Relaxed structures: GaAlAs2

One point defect at a time was put into GaAlAs2: Ga vacancy (site 3 of 3); Ga interstitial; Li interstitial. The perfect cell has 36 atoms. Its lattice was held, and the atoms relaxed.

GaAlAs2 (P1), relaxed in PBEsol (GPAW):
36
Lattice="-1.8476 -4.0272 7.8388 -6.8972 -2.0136 -7.8314 8.7448 -6.0408 -0.0074" pbc="T T T"
Al -1.371 -6.041 -6.529
Ga -4.599 -4.027 -5.219
As -3.213 -6.04 -4.899
Al 0.924 -8.054 -3.921
As 2.295 -6.041 -3.595
As -6.449 -4.027 -3.588
Ga -2.302 -6.041 -2.611
Ga -2.302 -2.013 -2.611
As -0.912 -8.055 -2.284
As -0.912 -4.027 -2.284
Ga 3.223 -6.04 -1.311
Ga -5.522 -4.027 -1.304
As 4.605 -8.054 -0.977
As -4.139 -6.041 -0.97
As 4.605 -4.027 -0.977
Al 0 -8.055 0.001
Al 0 -4.028 0.001
Al 0 -0.001 0.001
As 1.374 -10.068 0.323
As 1.374 -6.041 0.323
As 1.374 -2.014 0.323
Al 5.527 -8.055 1.303
Al -3.218 -6.041 1.31
As -1.841 -8.055 1.634
As 6.904 -6.041 1.627
As -1.841 -4.028 1.634
Ga 2.298 -10.067 2.613
Ga 2.298 -6.04 2.613
As 3.684 -8.054 2.932
As -5.061 -6.04 2.939
Al -0.924 -8.054 3.918
Al -0.924 -4.027 3.918
As 0.448 -6.041 4.244
Ga 4.595 -8.054 5.22
As -2.759 -4.027 5.555
Ga 1.376 -6.04 6.528

A neutral Ga vacancy (site 3 of 3) in GaAlAs2 (P1), 36-atom cell, spin-polarized, relaxed in PBEsol (GPAW):
35
Lattice="-1.8476 -4.0272 7.8388 -6.8972 -2.0136 -7.8314 8.7448 -6.0408 -0.0074" pbc="T T T"
Al -1.37 -6.042 -6.531
Ga -4.555 -3.966 -5.179
As -3.214 -6.024 -4.877
As -3.13 -2.005 -4.61
Al 0.926 -8.061 -3.921
Al 0.842 -4.011 -3.864
As 2.286 -6.028 -3.59
As -6.459 -4.043 -3.576
Ga -2.264 -5.982 -2.573
As -0.915 -8.058 -2.28
As -1.08 -3.807 -2.305
Ga 3.296 -6.093 -1.336
Ga -5.459 -3.978 -1.314
As 4.806 -8.059 -1.157
As -4.139 -6.034 -0.943
Al -0.024 -4.018 -0.068
Al 0.009 -8.066 0.016
As 1.394 -10.093 0.306
As 1.4 -6.043 0.287
As 1.38 -2.004 0.335
Al 5.529 -8.062 1.216
Al -3.282 -6.032 1.389
As 6.908 -6.045 1.617
As -1.835 -4.036 1.631
As -1.851 -8.042 1.651
Ga 2.336 -10.136 2.631
Ga 2.292 -6.03 2.603
As 3.679 -8.06 2.891
Al -0.996 -4.044 3.955
As 0.434 -6.04 4.24
Ga 4.627 -8.117 5.198
As -2.916 -4.213 5.515
Ga 1.372 -6.037 6.523
As 2.767 -8.052 6.841
Al -1.878 -4.05 7.769

A neutral Ga interstitial in GaAlAs2 (P1), 36-atom cell, relaxed in PBEsol (GPAW):
37
Lattice="-1.8476 -4.0272 7.8388 -6.8972 -2.0136 -7.8314 8.7448 -6.0408 -0.0074" pbc="T T T"
Al -1.358 -6.046 -6.525
Ga -4.587 -4.077 -5.281
As -3.202 -6.059 -4.926
Al 0.881 -8.046 -3.917
As 2.22 -5.93 -3.595
As -6.528 -4.13 -3.616
Ga 3.697 -8.05 -3.26
Ga -2.305 -6.043 -2.646
Ga -2.255 -2.011 -2.57
As -0.932 -8.05 -2.283
As -0.928 -4.04 -2.274
Ga -5.54 -4.078 -1.266
Ga 3.203 -5.981 -1.241
As -4.135 -6.06 -1.016
As 4.615 -4.011 -0.948
As 4.627 -8.052 -0.833
Al 0.003 -8.052 -0.02
Al 0.012 -4.02 -0.009
Al 0.005 -0.006 0
As 1.348 -10.067 0.314
As 1.344 -6.038 0.345
As 1.371 -2.011 0.288
Al -3.126 -6.055 1.191
Al 5.58 -8.052 1.447
As -1.827 -8.072 1.606
As 6.927 -6.027 1.629
As -1.819 -4.043 1.616
Ga 2.312 -10.021 2.57
Ga 2.3 -6.038 2.606
As -4.963 -6.042 2.851
As 3.68 -8.033 2.968
Al -1.002 -7.938 3.899
Al -0.991 -4.149 3.905
As 0.478 -6.046 4.255
Ga 4.583 -8.048 5.246
As -2.771 -4.01 5.571
Ga 1.384 -6.049 6.532

A neutral Li interstitial in GaAlAs2 (P1), 36-atom cell, relaxed in PBEsol (GPAW):
37
Lattice="-1.8476 -4.0272 7.8388 -6.8972 -2.0136 -7.8314 8.7448 -6.0408 -0.0074" pbc="T T T"
Al -1.373 -6.04 -6.529
Ga -4.588 -4.064 -5.26
As -3.21 -6.054 -4.906
Al 0.864 -8.054 -3.928
As 2.272 -6.02 -3.596
As -6.472 -4.048 -3.593
Li 3.712 -8.054 -3.264
Ga -2.31 -6.042 -2.617
Ga -2.242 -2.013 -2.598
As -0.935 -8.054 -2.277
As -0.91 -4.046 -2.279
Ga 3.214 -6.003 -1.267
Ga -5.526 -4.055 -1.266
As -4.138 -6.051 -0.969
As 4.623 -8.05 -0.935
Al -0.006 -8.051 -0.007
Al 0.004 -4.027 -0.003
Al 0.001 -0.004 -0.001
As 1.352 -10.065 0.316
As 1.356 -6.043 0.33
As 1.365 -2.013 0.306
Al 5.545 -8.053 1.349
Al -3.173 -6.046 1.28
As -1.835 -8.067 1.635
As 6.902 -6.034 1.613
As -1.833 -4.026 1.632
Ga 2.308 -10.04 2.577
Ga 2.295 -6.039 2.605
As 3.68 -8.043 2.932
As -5.025 -6.044 2.906
Al -0.945 -8.019 3.917
Al -0.944 -4.063 3.916
As 0.459 -6.041 4.249
Ga 4.586 -8.052 5.221
As -2.756 -4.007 5.559
Ga 1.375 -6.041 6.533
As 2.76 -8.041 6.868
